Relaxed structures: Pb3Sn2S3Se2

In Pb3Sn2S3Se2, every Sn atom was replaced by Mg or Ge. Each began in the structure of Pb3Sn2S3Se2, and the atoms and the lattice relaxed within its symmetry.

Pb3Sn2S3Se2 (R3m), relaxed in PBEsol (our DFT code):
{"group": "R3m", "cell": {"a": 4.185, "c": 51.258}, "sites": [["Pb", "3a", 0, 0, 0.1993], ["Pb", "3a", 0, 0, 0.399], ["Pb", "3a", 0, 0, 0.5987], ["S", "3a", 0, 0, 0.4992], ["S", "3a", 0, 0, 0.699], ["S", "3a", 0, 0, 0.8989], ["Se", "3a", 0, 0, 0.1014], ["Se", "3a", 0, 0, 0.3012], ["Sn", "3a", 0, 0, 0.0016], ["Sn", "3a", 0, 0, 0.8018]]}

Pb3Sn2S3Se2 (R3m), relaxed in r2SCAN (our DFT code):
{"group": "R3m", "cell": {"a": 4.237, "c": 51.894}, "sites": [["Pb", "3a", 0, 0, 0.4013], ["Pb", "3a", 0, 0, 0.601], ["Pb", "3a", 0, 0, 0.8008], ["S", "3a", 0, 0, 0.101], ["S", "3a", 0, 0, 0.3009], ["S", "3a", 0, 0, 0.5007], ["Se", "3a", 0, 0, 0.6988], ["Se", "3a", 0, 0, 0.8986], ["Sn", "3a", 0, 0, 0.1983], ["Sn", "3a", 0, 0, 0.9986]]}

Pb3Sn2S3Se2 (R3m), relaxed in LDA (VASP):
{"group": "R3m", "cell": {"a": 4.151, "c": 50.838}, "sites": [["Pb", "3a", 0, 0, 0.4013], ["Pb", "3a", 0, 0, 0.601], ["Pb", "3a", 0, 0, 0.8007], ["S", "3a", 0, 0, 0.1011], ["S", "3a", 0, 0, 0.301], ["S", "3a", 0, 0, 0.5008], ["Se", "3a", 0, 0, 0.6988], ["Se", "3a", 0, 0, 0.8986], ["Sn", "3a", 0, 0, 0.1982], ["Sn", "3a", 0, 0, 0.9984]]}

Pb3Sn2S3Se2 (R3m), relaxed in OFR2 (VASP):
{"group": "R3m", "cell": {"a": 4.193, "c": 51.351}, "sites": [["Pb", "3a", 0, 0, 0.1992], ["Pb", "3a", 0, 0, 0.3989], ["Pb", "3a", 0, 0, 0.5987], ["S", "3a", 0, 0, 0.4993], ["S", "3a", 0, 0, 0.6991], ["S", "3a", 0, 0, 0.899], ["Se", "3a", 0, 0, 0.1014], ["Se", "3a", 0, 0, 0.3012], ["Sn", "3a", 0, 0, 0.0014], ["Sn", "3a", 0, 0, 0.8017]]}

Pb3Mg2S3Se2 (R3m), relaxed in HSE06 (our DFT code):
{"group": "R3m", "cell": {"a": 4.052, "c": 50.729}, "sites": [["Mg", "3a", 0, 0, 0.0032], ["Mg", "3a", 0, 0, 0.8012], ["Pb", "3a", 0, 0, 0.1976], ["Pb", "3a", 0, 0, 0.3995], ["Pb", "3a", 0, 0, 0.6015], ["S", "3a", 0, 0, 0.4934], ["S", "3a", 0, 0, 0.6954], ["S", "3a", 0, 0, 0.8985], ["Se", "3a", 0, 0, 0.1038], ["Se", "3a", 0, 0, 0.3058]]}

Pb3Mg2S3Se2 (R3m), relaxed in PBEsol (our DFT code):
{"group": "R3m", "cell": {"a": 4.024, "c": 50.259}, "sites": [["Mg", "3a", 0, 0, 0.003], ["Mg", "3a", 0, 0, 0.8011], ["Pb", "3a", 0, 0, 0.1976], ["Pb", "3a", 0, 0, 0.3994], ["Pb", "3a", 0, 0, 0.6012], ["S", "3a", 0, 0, 0.4936], ["S", "3a", 0, 0, 0.6956], ["S", "3a", 0, 0, 0.8987], ["Se", "3a", 0, 0, 0.104], ["Se", "3a", 0, 0, 0.3059]]}

Pb3Mg2S3Se2 (R3m), relaxed in r2SCAN (our DFT code):
{"group": "R3m", "cell": {"a": 4.052, "c": 50.923}, "sites": [["Mg", "3a", 0, 0, 0.0031], ["Mg", "3a", 0, 0, 0.8011], ["Pb", "3a", 0, 0, 0.1977], ["Pb", "3a", 0, 0, 0.3995], ["Pb", "3a", 0, 0, 0.6015], ["S", "3a", 0, 0, 0.4934], ["S", "3a", 0, 0, 0.6954], ["S", "3a", 0, 0, 0.8986], ["Se", "3a", 0, 0, 0.1039], ["Se", "3a", 0, 0, 0.3059]]}

Pb3Mg2S3Se2 (R3m), relaxed in LDA (VASP):
{"group": "R3m", "cell": {"a": 3.989, "c": 49.843}, "sites": [["Mg", "3a", 0, 0, 0.003], ["Mg", "3a", 0, 0, 0.801], ["Pb", "3a", 0, 0, 0.1974], ["Pb", "3a", 0, 0, 0.3993], ["Pb", "3a", 0, 0, 0.6012], ["S", "3a", 0, 0, 0.4936], ["S", "3a", 0, 0, 0.6956], ["S", "3a", 0, 0, 0.8987], ["Se", "3a", 0, 0, 0.1041], ["Se", "3a", 0, 0, 0.3061]]}

Pb3Mg2S3Se2 (R3m), relaxed in OFR2 (VASP):
{"group": "R3m", "cell": {"a": 4.014, "c": 50.356}, "sites": [["Mg", "3a", 0, 0, 0.0029], ["Mg", "3a", 0, 0, 0.8009], ["Pb", "3a", 0, 0, 0.1974], ["Pb", "3a", 0, 0, 0.3994], ["Pb", "3a", 0, 0, 0.6014], ["S", "3a", 0, 0, 0.4934], ["S", "3a", 0, 0, 0.6955], ["S", "3a", 0, 0, 0.8987], ["Se", "3a", 0, 0, 0.1041], ["Se", "3a", 0, 0, 0.3062]]}

Pb3Ge2S3Se2 (R3m), relaxed in PBEsol (our DFT code):
{"group": "R3m", "cell": {"a": 4.059, "c": 50.499}, "sites": [["Ge", "3a", 0, 0, 0.0014], ["Ge", "3a", 0, 0, 0.7998], ["Pb", "3a", 0, 0, 0.1961], ["Pb", "3a", 0, 0, 0.3977], ["Pb", "3a", 0, 0, 0.5993], ["S", "3a", 0, 0, 0.4967], ["S", "3a", 0, 0, 0.6983], ["S", "3a", 0, 0, 0.9], ["Se", "3a", 0, 0, 0.1045], ["Se", "3a", 0, 0, 0.3062]]}

Pb3Ge2S3Se2 (R3m), relaxed in r2SCAN (our DFT code):
{"group": "R3m", "cell": {"a": 4.096, "c": 52.519}, "sites": [["Ge", "3a", 0, 0, 0.7981], ["Ge", "3a", 0, 0, 0.9997], ["Pb", "3a", 0, 0, 0.1946], ["Pb", "3a", 0, 0, 0.3961], ["Pb", "3a", 0, 0, 0.5976], ["S", "3a", 0, 0, 0.4987], ["S", "3a", 0, 0, 0.7002], ["S", "3a", 0, 0, 0.9018], ["Se", "3a", 0, 0, 0.1058], ["Se", "3a", 0, 0, 0.3074]]}

Pb3Ge2S3Se2 (R3m), relaxed in LDA (VASP):
{"group": "R3m", "cell": {"a": 4.031, "c": 49.994}, "sites": [["Ge", "3a", 0, 0, 0.1998], ["Ge", "3a", 0, 0, 0.9982], ["Pb", "3a", 0, 0, 0.4002], ["Pb", "3a", 0, 0, 0.6018], ["Pb", "3a", 0, 0, 0.8034], ["S", "3a", 0, 0, 0.1004], ["S", "3a", 0, 0, 0.3022], ["S", "3a", 0, 0, 0.5037], ["Se", "3a", 0, 0, 0.6943], ["Se", "3a", 0, 0, 0.8959]]}

Pb3Ge2S3Se2 (R3m), relaxed in OFR2 (VASP):
{"group": "R3m", "cell": {"a": 4.064, "c": 50.916}, "sites": [["Ge", "3a", 0, 0, 0.0007], ["Ge", "3a", 0, 0, 0.7991], ["Pb", "3a", 0, 0, 0.1956], ["Pb", "3a", 0, 0, 0.3971], ["Pb", "3a", 0, 0, 0.5988], ["S", "3a", 0, 0, 0.4975], ["S", "3a", 0, 0, 0.6991], ["S", "3a", 0, 0, 0.9007], ["Se", "3a", 0, 0, 0.1049], ["Se", "3a", 0, 0, 0.3065]]}

Pb3Ge2S3Se2 (R3m), held on the lattice of Pb3Sn2S3Se2, relaxed in HSE06 (our DFT code):
{"group": "R3m", "cell": {"a": 4.23, "c": 51.945}, "sites": [["Ge", "3a", 0, 0, 0.7978], ["Ge", "3a", 0, 0, 0.9992], ["Pb", "3a", 0, 0, 0.1942], ["Pb", "3a", 0, 0, 0.3956], ["Pb", "3a", 0, 0, 0.5971], ["S", "3a", 0, 0, 0.4994], ["S", "3a", 0, 0, 0.7008], ["S", "3a", 0, 0, 0.9023], ["Se", "3a", 0, 0, 0.106], ["Se", "3a", 0, 0, 0.3075]]}

Pb3Ge2S3Se2 (R3m), held on the lattice of Pb3Sn2S3Se2, relaxed in PBEsol (our DFT code):
{"group": "R3m", "cell": {"a": 4.184, "c": 51.264}, "sites": [["Ge", "3a", 0, 0, 0.0001], ["Ge", "3a", 0, 0, 0.7986], ["Pb", "3a", 0, 0, 0.195], ["Pb", "3a", 0, 0, 0.3964], ["Pb", "3a", 0, 0, 0.598], ["S", "3a", 0, 0, 0.4983], ["S", "3a", 0, 0, 0.6998], ["S", "3a", 0, 0, 0.9013], ["Se", "3a", 0, 0, 0.1054], ["Se", "3a", 0, 0, 0.307]]}

Pb3Ge2S3Se2 (R3m), held on the lattice of Pb3Sn2S3Se2, relaxed in r2SCAN (our DFT code):
{"group": "R3m", "cell": {"a": 4.237, "c": 51.902}, "sites": [["Ge", "3a", 0, 0, 0.0009], ["Ge", "3a", 0, 0, 0.2023], ["Pb", "3a", 0, 0, 0.4029], ["Pb", "3a", 0, 0, 0.6044], ["Pb", "3a", 0, 0, 0.8057], ["S", "3a", 0, 0, 0.0977], ["S", "3a", 0, 0, 0.2991], ["S", "3a", 0, 0, 0.5005], ["Se", "3a", 0, 0, 0.6925], ["Se", "3a", 0, 0, 0.894]]}

Pb3Ge2S3Se2 (R3m), held on the lattice of Pb3Sn2S3Se2, relaxed in LDA (VASP):
{"group": "R3m", "cell": {"a": 4.149, "c": 50.878}, "sites": [["Ge", "3a", 0, 0, 0.0004], ["Ge", "3a", 0, 0, 0.799], ["Pb", "3a", 0, 0, 0.1956], ["Pb", "3a", 0, 0, 0.3969], ["Pb", "3a", 0, 0, 0.5984], ["S", "3a", 0, 0, 0.498], ["S", "3a", 0, 0, 0.6994], ["S", "3a", 0, 0, 0.9009], ["Se", "3a", 0, 0, 0.105], ["Se", "3a", 0, 0, 0.3065]]}

Pb3Ge2S3Se2 (R3m), held on the lattice of Pb3Sn2S3Se2, relaxed in OFR2 (VASP):
{"group": "R3m", "cell": {"a": 4.193, "c": 51.35}, "sites": [["Ge", "3a", 0, 0, 0.7982], ["Ge", "3a", 0, 0, 0.9997], ["Pb", "3a", 0, 0, 0.1947], ["Pb", "3a", 0, 0, 0.3962], ["Pb", "3a", 0, 0, 0.5977], ["S", "3a", 0, 0, 0.4988], ["S", "3a", 0, 0, 0.7003], ["S", "3a", 0, 0, 0.9017], ["Se", "3a", 0, 0, 0.1056], ["Se", "3a", 0, 0, 0.3071]]}
